Relaxed structures: Cd8S7Se

In Cd8S7Se, one Cd atom in 16 (site 2 of 6) was replaced by Mn, Cu or Zn. All runs used one cell of 32 atoms, in which the atoms and the lattice relaxed.

Cd8S7Se (Pmm2), relaxed in r2SCAN:
{"group": "Pmm2", "cell": {"a": 4.18, "b": 8.362, "c": 11.808}, "sites": [["Cd", "1c", 0.5, 0, 0.2504], ["Cd", "1c", 0.5, 0, 0.7404], ["Cd", "1d", 0.5, 0.5, 0.2529], ["Cd", "1d", 0.5, 0.5, 0.7501], ["Cd", "2g", 0, 0.2504, 0.4983], ["Cd", "2g", 0, 0.2572, 0.0046], ["S", "1a", 0, 0, 0.3748], ["S", "1b", 0, 0.5, 0.3752], ["S", "1b", 0, 0.5, 0.8746], ["S", "2h", 0.5, 0.2519, 0.1282], ["S", "2h", 0.5, 0.2535, 0.6218], ["Se", "1a", 0, 0, 0.8755]]}

Cd8S7Se (Pmm2), relaxed in PBEsol:
{"group": "Pmm2", "cell": {"a": 4.142, "b": 8.287, "c": 11.701}, "sites": [["Cd", "1a", 0, 0, 0.2504], ["Cd", "1a", 0, 0, 0.7402], ["Cd", "1b", 0, 0.5, 0.2529], ["Cd", "1b", 0, 0.5, 0.7501], ["Cd", "2h", 0.5, 0.2504, 0.4983], ["Cd", "2h", 0.5, 0.2575, 0.0047], ["S", "1c", 0.5, 0, 0.3748], ["S", "1d", 0.5, 0.5, 0.3752], ["S", "1d", 0.5, 0.5, 0.8745], ["S", "2g", 0, 0.2519, 0.1283], ["S", "2g", 0, 0.2536, 0.6218], ["Se", "1c", 0.5, 0, 0.8756]]}

Cd8S7Se (Pmm2), relaxed in r2SCAN+rVV10:
{"group": "Pmm2", "cell": {"a": 4.16, "b": 8.323, "c": 11.751}, "sites": [["Cd", "1a", 0, 0, 0.2503], ["Cd", "1a", 0, 0, 0.7403], ["Cd", "1b", 0, 0.5, 0.253], ["Cd", "1b", 0, 0.5, 0.7502], ["Cd", "2h", 0.5, 0.2504, 0.4983], ["Cd", "2h", 0.5, 0.2573, 0.0047], ["S", "1c", 0.5, 0, 0.3748], ["S", "1d", 0.5, 0.5, 0.3752], ["S", "1d", 0.5, 0.5, 0.8745], ["S", "2g", 0, 0.2519, 0.1282], ["S", "2g", 0, 0.2536, 0.6218], ["Se", "1c", 0.5, 0, 0.8756]]}

Cd8S7Se (Pmm2), relaxed in HSE06:
{"group": "Pmm2", "cell": {"a": 4.184, "b": 8.37, "c": 11.835}, "sites": [["Cd", "1c", 0.5, 0, 0.2504], ["Cd", "1c", 0.5, 0, 0.7406], ["Cd", "1d", 0.5, 0.5, 0.2528], ["Cd", "1d", 0.5, 0.5, 0.7501], ["Cd", "2g", 0, 0.2505, 0.4984], ["Cd", "2g", 0, 0.2571, 0.0046], ["S", "1a", 0, 0, 0.3749], ["S", "1b", 0, 0.5, 0.3752], ["S", "1b", 0, 0.5, 0.8747], ["S", "2h", 0.5, 0.2519, 0.1282], ["S", "2h", 0.5, 0.2533, 0.6219], ["Se", "1a", 0, 0, 0.8755]]}

Cd8S7Se (Pmm2), relaxed in HSE12:
{"group": "Pmm2", "cell": {"a": 4.176, "b": 8.355, "c": 11.817}, "sites": [["Cd", "1a", 0, 0, 0.2504], ["Cd", "1a", 0, 0, 0.7406], ["Cd", "1b", 0, 0.5, 0.2528], ["Cd", "1b", 0, 0.5, 0.7501], ["Cd", "2h", 0.5, 0.2505, 0.4984], ["Cd", "2h", 0.5, 0.2571, 0.0046], ["S", "1c", 0.5, 0, 0.3749], ["S", "1d", 0.5, 0.5, 0.3752], ["S", "1d", 0.5, 0.5, 0.8747], ["S", "2g", 0, 0.2519, 0.1282], ["S", "2g", 0, 0.2533, 0.6219], ["Se", "1c", 0.5, 0, 0.8755]]}

Mn substituting for Cd (site 2 of 6) in Cd8S7Se (Pmm2), 1 in 16, spin-polarized, relaxed in r2SCAN:
32
Lattice="8.3367 0 0 0 -8.3395 0 -4.1683 0 -11.7603" pbc="T T T"
S 0.009 -4.17 -10.289
S 4.159 -4.17 -10.289
Se 0.026 0 -10.316
Se 4.142 0 -10.316
Cd -2.084 -4.17 -8.834
Cd 2.084 -4.17 -8.809
Cd -2.084 0 -8.745
Cd 2.084 0 -8.672
S -2.084 -6.23 -7.325
S 2.084 -6.215 -7.277
S -2.084 -2.109 -7.325
S 2.084 -2.125 -7.277
Cd -0.019 -6.233 -5.837
Cd 4.187 -6.233 -5.837
Cd -0.019 -2.106 -5.837
Cd 4.187 -2.106 -5.837
S -0.003 0 -4.404
S 4.171 0 -4.404
S -0.079 -4.17 -4.342
S 4.248 -4.17 -4.342
Cd 2.084 -4.17 -2.99
Mn 6.252 -4.17 -2.971
Cd 2.084 0 -2.944
Cd 6.252 0 -2.932
S 6.252 -6.163 -1.582
S 6.252 -2.176 -1.582
S 2.084 -6.236 -1.509
S 2.084 -2.103 -1.509
Cd -0.021 -6.185 -0.078
Cd 4.189 -6.185 -0.078
Cd -0.021 -2.154 -0.078
Cd 4.189 -2.154 -0.078

Mn substituting for Cd (site 2 of 6) in Cd8S7Se (Pmm2), 1 in 16, spin-polarized, relaxed in PBEsol:
32
Lattice="8.2568 0 0 0 -8.2599 0 -4.1284 0 -11.6401" pbc="T T T"
S 0.011 -4.13 -10.184
S 4.117 -4.13 -10.184
Se 0.032 0 -10.216
Se 4.097 0 -10.216
Cd -2.064 -4.13 -8.746
Cd 2.064 -4.13 -8.716
Cd -2.064 0 -8.661
Cd 2.064 0 -8.572
S -2.064 -6.171 -7.252
S -2.064 -2.089 -7.252
S 2.064 -6.153 -7.194
S 2.064 -2.107 -7.194
Cd -0.023 -6.17 -5.772
Cd 4.152 -6.17 -5.772
Cd -0.023 -2.09 -5.772
Cd 4.152 -2.09 -5.772
S -0.004 0 -4.358
S 4.132 0 -4.358
S -0.096 -4.13 -4.281
S 4.225 -4.13 -4.281
Cd 2.064 -4.13 -2.963
Mn 6.193 -4.13 -2.94
Cd 2.064 0 -2.914
Cd 6.193 0 -2.9
S 6.193 -6.087 -1.583
S 6.193 -2.173 -1.583
S 2.064 -6.177 -1.495
S 2.064 -2.083 -1.495
Cd -0.026 -6.122 -0.084
Cd 4.154 -6.122 -0.084
Cd -0.026 -2.138 -0.084
Cd 4.154 -2.138 -0.084

Mn substituting for Cd (site 2 of 6) in Cd8S7Se (Pmm2), 1 in 16, spin-polarized, relaxed in r2SCAN+rVV10:
32
Lattice="8.2979 0 0 0 -8.3008 0 -4.149 0 -11.6997" pbc="T T T"
Se 0.029 0 -10.264
Se 4.12 0 -10.264
S 0.009 -4.15 -10.236
S 4.14 -4.15 -10.236
Cd -2.074 -4.15 -8.789
Cd 2.074 -4.15 -8.764
Cd -2.074 0 -8.702
Cd 2.074 0 -8.621
S -2.074 -6.201 -7.289
S -2.074 -2.1 -7.289
S 2.074 -6.184 -7.237
S 2.074 -2.117 -7.237
Cd -0.02 -6.204 -5.806
Cd 4.169 -6.204 -5.806
Cd -0.02 -2.097 -5.806
Cd 4.169 -2.097 -5.806
S -0.004 0 -4.381
S 4.153 0 -4.381
S -0.081 -4.15 -4.319
S 4.23 -4.15 -4.319
Cd 2.074 -4.15 -2.978
Mn 6.223 -4.15 -2.956
Cd 2.074 0 -2.928
Cd 6.223 0 -2.914
S 6.223 -6.133 -1.575
S 6.223 -2.167 -1.575
S 2.074 -6.207 -1.502
S 2.074 -2.094 -1.502
Cd -0.022 -6.156 -0.079
Cd 4.171 -6.156 -0.079
Cd -0.022 -2.144 -0.079
Cd 4.171 -2.144 -0.079

Mn substituting for Cd (site 2 of 6) in Cd8S7Se (Pmm2), 1 in 16, spin-polarized, relaxed in HSE06:
32
Lattice="8.3478 0 0 0 -8.3507 0 -4.1739 0 -11.7958" pbc="T T T"
S 0.007 -4.175 -10.32
S 4.167 -4.175 -10.32
Se 0.019 0 -10.343
Se 4.154 0 -10.343
Cd -2.087 -4.175 -8.857
Cd 2.087 -4.175 -8.838
Cd -2.087 0 -8.764
Cd 2.087 0 -8.709
S -2.087 -6.238 -7.344
S 2.087 -6.227 -7.307
S -2.087 -2.113 -7.344
S 2.087 -2.124 -7.307
Cd -0.015 -6.244 -5.859
Cd 4.189 -6.244 -5.859
Cd -0.015 -2.106 -5.859
Cd 4.189 -2.106 -5.859
S -0.063 -4.175 -4.368
S 4.237 -4.175 -4.368
S -0.002 0 -4.419
S 4.176 0 -4.419
Cd 2.087 -4.175 -2.992
Mn 6.261 -4.175 -2.98
Cd 2.087 0 -2.953
Cd 6.261 0 -2.947
S 6.261 -6.186 -1.572
S 6.261 -2.164 -1.572
S 2.087 -6.246 -1.513
S 2.087 -2.105 -1.513
Cd -0.017 -6.196 -0.073
Cd 4.191 -6.196 -0.073
Cd -0.017 -2.155 -0.073
Cd 4.191 -2.155 -0.073

Mn substituting for Cd (site 2 of 6) in Cd8S7Se (Pmm2), 1 in 16, spin-polarized, relaxed in HSE12:
32
Lattice="8.3343 0 0 0 -8.3371 0 -4.1671 0 -11.7797" pbc="T T T"
S 0.007 -4.169 -10.306
S 4.161 -4.169 -10.306
Se 0.018 0 -10.327
Se 4.149 0 -10.327
Cd -2.084 -4.169 -8.845
Cd 2.084 -4.169 -8.827
Cd -2.084 0 -8.749
Cd 2.084 0 -8.7
S -2.084 -6.228 -7.333
S 2.084 -6.217 -7.3
S -2.084 -2.109 -7.333
S 2.084 -2.12 -7.3
Cd -0.013 -6.235 -5.853
Cd 4.18 -6.235 -5.853
Cd -0.013 -2.102 -5.853
Cd 4.18 -2.102 -5.853
S -0.058 -4.169 -4.367
S 4.225 -4.169 -4.367
S -0.002 0 -4.413
S 4.169 0 -4.413
Cd 2.084 -4.169 -2.987
Mn 6.251 -4.169 -2.976
Cd 2.084 0 -2.949
Cd 6.251 0 -2.943
S 6.251 -6.181 -1.565
S 6.251 -2.156 -1.565
S 2.084 -6.236 -1.51
S 2.084 -2.101 -1.51
Cd -0.016 -6.187 -0.071
Cd 4.183 -6.187 -0.071
Cd -0.016 -2.15 -0.071
Cd 4.183 -2.15 -0.071

Cu substituting for Cd (site 2 of 6) in Cd8S7Se (Pmm2), 1 in 16, spin-polarized, relaxed in r2SCAN:
32
Lattice="8.2904 0 0 0 -8.2938 0 -4.1452 0 -11.7364" pbc="T T T"
S 0.018 -4.147 -10.271
S 4.128 -4.147 -10.271
Se 0.049 0 -10.318
Se 4.096 0 -10.318
Cd -2.073 -4.147 -8.825
Cd 2.073 -4.147 -8.775
Cd -2.073 0 -8.762
Cd 2.073 0 -8.624
S -2.073 -6.201 -7.32
S -2.073 -2.093 -7.32
S 2.073 -6.173 -7.227
S 2.073 -2.121 -7.227
Cd -0.04 -6.175 -5.793
Cd 4.185 -6.175 -5.793
Cd -0.04 -2.119 -5.793
Cd 4.185 -2.119 -5.793
S -0.009 0 -4.389
S 4.155 0 -4.389
S -0.152 -4.147 -4.266
S 4.297 -4.147 -4.266
Cd 2.073 -4.147 -3.01
Cu 6.218 -4.147 -2.968
Cd 2.073 0 -2.937
Cd 6.218 0 -2.899
S 6.218 -6.057 -1.648
S 6.218 -2.237 -1.648
S 2.073 -6.196 -1.506
S 2.073 -2.097 -1.506
Cd 4.196 -6.137 -0.111
Cd 8.24 -6.137 -0.111
Cd 4.196 -2.157 -0.111
Cd 8.24 -2.157 -0.111

Cu substituting for Cd (site 2 of 6) in Cd8S7Se (Pmm2), 1 in 16, spin-polarized, relaxed in PBEsol:
32
Lattice="8.1941 0 0 0 -8.1993 0 -4.0971 0 -11.6763" pbc="T T T"
Se 0.046 0 -10.266
Se 4.051 0 -10.266
S 0.015 -4.1 -10.218
S 4.082 -4.1 -10.218
Cd -2.049 -4.1 -8.776
Cd 2.049 -4.1 -8.733
Cd -2.049 0 -8.71
Cd 2.049 0 -8.581
S -2.049 -6.131 -7.28
S -2.049 -2.069 -7.28
S 2.049 -6.103 -7.194
S 2.049 -2.096 -7.194
Cd -0.036 -6.102 -5.763
Cd 4.133 -6.102 -5.763
Cd -0.036 -2.098 -5.763
Cd 4.133 -2.098 -5.763
S -0.011 0 -4.366
S 4.108 0 -4.366
S -0.16 -4.1 -4.246
S 4.257 -4.1 -4.246
Cd 2.049 -4.1 -3.006
Cu 6.146 -4.1 -2.955
Cd 2.049 0 -2.921
Cd 6.146 0 -2.874
S 6.146 -5.978 -1.639
S 6.146 -2.221 -1.639
S 2.049 -6.123 -1.5
S 2.049 -2.076 -1.5
Cd 4.151 -6.066 -0.112
Cd 8.14 -6.066 -0.112
Cd 4.151 -2.134 -0.112
Cd 8.14 -2.134 -0.112

Cu substituting for Cd (site 2 of 6) in Cd8S7Se (Pmm2), 1 in 16, spin-polarized, relaxed in r2SCAN+rVV10:
32
Lattice="8.256 0 0 0 -8.2576 0 -4.128 0 -11.6686" pbc="T T T"
Se 0.054 0 -10.26
Se 4.074 0 -10.26
S 0.019 -4.129 -10.213
S 4.109 -4.129 -10.213
Cd -2.064 -4.129 -8.777
Cd 2.064 -4.129 -8.724
Cd -2.064 0 -8.717
Cd 2.064 0 -8.564
S -2.064 -6.175 -7.28
S -2.064 -2.083 -7.28
S 2.064 -6.143 -7.179
S 2.064 -2.114 -7.179
Cd -0.042 -6.146 -5.758
Cd 4.17 -6.146 -5.758
Cd -0.042 -2.111 -5.758
Cd 4.17 -2.111 -5.758
S -0.01 0 -4.365
S 4.138 0 -4.365
S -0.155 -4.129 -4.237
S 4.283 -4.129 -4.237
Cd 2.064 -4.129 -2.999
Cu 6.192 -4.129 -2.947
Cd 2.064 0 -2.919
Cd 6.192 0 -2.881
S 6.192 -6.029 -1.644
S 6.192 -2.229 -1.644
S 2.064 -6.168 -1.497
S 2.064 -2.089 -1.497
Cd 4.18 -6.11 -0.113
Cd 8.204 -6.11 -0.113
Cd 4.18 -2.147 -0.113
Cd 8.204 -2.147 -0.113

Cu substituting for Cd (site 2 of 6) in Cd8S7Se (Pmm2), 1 in 16, spin-polarized, relaxed in HSE06:
32
Lattice="8.3099 0 0 0 -8.3024 0 -4.1549 0 -11.7742" pbc="T T T"
S 0.015 -4.151 -10.305
S 4.139 -4.151 -10.305
Se 0.041 0 -10.347
Se 4.113 0 -10.347
Cd -2.077 -4.151 -8.852
Cd 2.077 -4.151 -8.808
Cd -2.077 0 -8.78
Cd 2.077 0 -8.666
S -2.077 -6.206 -7.338
S 2.077 -6.182 -7.259
S -2.077 -2.097 -7.338
S 2.077 -2.12 -7.259
Cd -0.034 -6.185 -5.819
Cd 4.189 -6.185 -5.819
Cd -0.034 -2.117 -5.819
Cd 4.189 -2.117 -5.819
S -0.005 0 -4.405
S 4.16 0 -4.405
S -0.133 -4.151 -4.29
S 4.288 -4.151 -4.29
Cd 2.077 -4.151 -3.003
Cu 6.232 -4.151 -2.977
Cd 2.077 0 -2.945
Cd 6.232 0 -2.931
S 6.232 -6.08 -1.638
S 6.232 -2.222 -1.638
S 2.077 -6.206 -1.509
S 2.077 -2.097 -1.509
Cd 4.199 -6.146 -0.105
Cd 8.266 -6.146 -0.105
Cd 4.199 -2.156 -0.105
Cd 8.266 -2.156 -0.105

Cu substituting for Cd (site 2 of 6) in Cd8S7Se (Pmm2), 1 in 16, spin-polarized, relaxed in HSE12:
32
Lattice="8.2927 0 0 0 -8.286 0 -4.1463 0 -11.7586" pbc="T T T"
S 0.015 -4.143 -10.291
S 4.131 -4.143 -10.291
Se 0.041 0 -10.332
Se 4.105 0 -10.332
Cd -2.073 -4.143 -8.84
Cd 2.073 -4.143 -8.797
Cd -2.073 0 -8.768
Cd 2.073 0 -8.655
S -2.073 -6.193 -7.329
S 2.073 -6.17 -7.25
S -2.073 -2.093 -7.329
S 2.073 -2.116 -7.25
Cd -0.034 -6.174 -5.813
Cd 4.18 -6.174 -5.813
Cd -0.034 -2.112 -5.813
Cd 4.18 -2.112 -5.813
S -0.005 0 -4.4
S 4.151 0 -4.4
S -0.132 -4.143 -4.288
S 4.278 -4.143 -4.288
Cd 2.073 -4.143 -2.998
Cu 6.219 -4.143 -2.973
Cd 2.073 0 -2.941
Cd 6.22 0 -2.929
S 6.219 -6.071 -1.633
S 6.219 -2.215 -1.633
S 2.073 -6.193 -1.507
S 2.073 -2.093 -1.507
Cd 4.188 -6.134 -0.103
Cd 8.251 -6.134 -0.103
Cd 4.188 -2.151 -0.103
Cd 8.251 -2.151 -0.103

Zn substituting for Cd (site 2 of 6) in Cd8S7Se (Pmm2), 1 in 16, relaxed in r2SCAN:
32
Lattice="8.3157 0 0 0 -8.3195 0 -4.1578 0 -11.7379" pbc="T T T"
S 0.015 -4.16 -10.268
S 4.143 -4.16 -10.268
Se 0.046 0 -10.313
Se 4.111 0 -10.313
Cd -2.079 -4.16 -8.821
Cd 2.079 -4.16 -8.779
Cd -2.079 0 -8.763
Cd 2.079 0 -8.63
S -2.079 -6.222 -7.323
S -2.079 -2.098 -7.323
S 2.079 -6.193 -7.236
S 2.079 -2.126 -7.236
Cd -0.036 -6.208 -5.81
Cd 4.194 -6.208 -5.81
Cd -0.036 -2.112 -5.81
Cd 4.194 -2.112 -5.81
S -0.003 0 -4.394
S 4.161 0 -4.394
S -0.124 -4.16 -4.296
S 4.282 -4.16 -4.296
Cd 2.079 -4.16 -2.985
Zn 6.237 -4.16 -2.965
Cd 2.079 0 -2.936
Cd 6.237 0 -2.926
S 6.237 -6.105 -1.621
S 6.237 -2.215 -1.621
S 2.079 -6.221 -1.504
S 2.079 -2.099 -1.504
Cd 4.194 -6.159 -0.094
Cd 8.28 -6.159 -0.094
Cd 4.194 -2.16 -0.094
Cd 8.28 -2.16 -0.094

Zn substituting for Cd (site 2 of 6) in Cd8S7Se (Pmm2), 1 in 16, relaxed in PBEsol:
32
Lattice="8.2411 0 0 0 -8.2452 0 -4.1205 0 -11.6369" pbc="T T T"
S 0.014 -4.123 -10.179
S 4.107 -4.123 -10.179
Se 0.046 0 -10.223
Se 4.075 0 -10.223
Cd -2.06 -4.123 -8.744
Cd 2.06 -4.123 -8.705
Cd -2.06 0 -8.683
Cd 2.06 0 -8.554
S -2.06 -6.166 -7.259
S -2.06 -2.08 -7.259
S 2.06 -6.137 -7.176
S 2.06 -2.108 -7.176
Cd -0.034 -6.153 -5.762
Cd 4.154 -6.153 -5.762
Cd -0.034 -2.092 -5.762
Cd 4.154 -2.092 -5.762
S -0.003 0 -4.357
S 4.123 0 -4.357
S -0.118 -4.123 -4.261
S 4.239 -4.123 -4.261
Cd 2.06 -4.123 -2.958
Zn 6.181 -4.123 -2.941
Cd 2.06 0 -2.911
Cd 6.181 0 -2.903
S 6.181 -6.054 -1.605
S 6.181 -2.191 -1.605
S 2.06 -6.167 -1.491
S 2.06 -2.079 -1.491
Cd 4.156 -6.104 -0.092
Cd 8.206 -6.104 -0.092
Cd 4.156 -2.141 -0.092
Cd 8.206 -2.141 -0.092

Zn substituting for Cd (site 2 of 6) in Cd8S7Se (Pmm2), 1 in 16, relaxed in r2SCAN+rVV10:
32
Lattice="8.2771 0 0 0 -8.2807 0 -4.1386 0 -11.6789" pbc="T T T"
Se 0.051 0 -10.262
Se 4.087 0 -10.262
S 0.015 -4.14 -10.215
S 4.123 -4.14 -10.215
Cd -2.069 -4.14 -8.778
Cd 2.069 -4.14 -8.735
Cd -2.069 0 -8.725
Cd 2.069 0 -8.578
S -2.069 -6.194 -7.289
S -2.069 -2.086 -7.289
S 2.069 -6.162 -7.196
S 2.069 -2.119 -7.196
Cd -0.038 -6.179 -5.781
Cd 4.177 -6.179 -5.781
Cd -0.038 -2.102 -5.781
Cd 4.177 -2.102 -5.781
S -0.004 0 -4.371
S 4.143 0 -4.371
S -0.125 -4.14 -4.274
S 4.263 -4.14 -4.274
Cd 2.069 -4.14 -2.976
Zn 6.208 -4.14 -2.951
Cd 2.069 0 -2.921
Cd 6.208 0 -2.906
S 6.208 -6.075 -1.614
S 6.208 -2.206 -1.614
S 2.069 -6.191 -1.497
S 2.069 -2.09 -1.497
Cd 4.175 -6.13 -0.094
Cd 8.241 -6.13 -0.094
Cd 4.175 -2.15 -0.094
Cd 8.241 -2.15 -0.094

Zn substituting for Cd (site 2 of 6) in Cd8S7Se (Pmm2), 1 in 16, relaxed in HSE06:
32
Lattice="8.3257 0 0 0 -8.3299 0 -4.1628 0 -11.7701" pbc="T T T"
S 0.013 -4.165 -10.297
S 4.15 -4.165 -10.297
Se 0.04 0 -10.337
Se 4.123 0 -10.337
Cd -2.081 -4.165 -8.844
Cd 2.081 -4.165 -8.806
Cd -2.081 0 -8.777
Cd 2.081 0 -8.666
S -2.081 -6.228 -7.339
S 2.081 -6.204 -7.264
S -2.081 -2.102 -7.339
S 2.081 -2.126 -7.264
Cd -0.031 -6.218 -5.83
Cd 4.194 -6.218 -5.83
Cd -0.031 -2.112 -5.83
Cd 4.194 -2.112 -5.83
S -0.002 0 -4.407
S 4.165 0 -4.407
S -0.112 -4.165 -4.316
S 4.275 -4.165 -4.316
Cd 2.081 -4.165 -2.986
Zn 6.244 -4.165 -2.973
Cd 2.081 0 -2.945
Cd 6.244 0 -2.941
S 6.244 -6.123 -1.615
S 6.244 -2.207 -1.615
S 2.081 -6.23 -1.508
S 2.081 -2.1 -1.508
Cd -0.032 -6.17 -0.089
Cd 4.195 -6.17 -0.089
Cd -0.032 -2.16 -0.089
Cd 4.195 -2.16 -0.089

Zn substituting for Cd (site 2 of 6) in Cd8S7Se (Pmm2), 1 in 16, relaxed in HSE12:
32
Lattice="8.3108 0 0 0 -8.315 0 -4.1554 0 -11.7508" pbc="T T T"
S 0.013 -4.157 -10.28
S 4.142 -4.157 -10.28
Se 0.04 0 -10.32
Se 4.116 0 -10.32
Cd -2.078 -4.157 -8.83
Cd 2.078 -4.157 -8.792
Cd -2.078 0 -8.762
Cd 2.078 0 -8.651
S -2.078 -6.217 -7.327
S 2.078 -6.193 -7.253
S -2.078 -2.098 -7.327
S 2.078 -2.122 -7.253
Cd -0.031 -6.207 -5.821
Cd 4.187 -6.207 -5.821
Cd -0.031 -2.108 -5.821
Cd 4.187 -2.108 -5.821
S -0.002 0 -4.4
S 4.158 0 -4.4
S -0.112 -4.157 -4.309
S 4.267 -4.157 -4.309
Cd 2.078 -4.157 -2.981
Zn 6.233 -4.157 -2.968
Cd 2.078 0 -2.94
Cd 6.233 0 -2.935
S 6.233 -6.113 -1.612
S 6.233 -2.202 -1.612
S 2.078 -6.219 -1.505
S 2.078 -2.096 -1.505
Cd -0.032 -6.159 -0.089
Cd 4.187 -6.159 -0.089
Cd -0.032 -2.156 -0.089
Cd 4.187 -2.156 -0.089
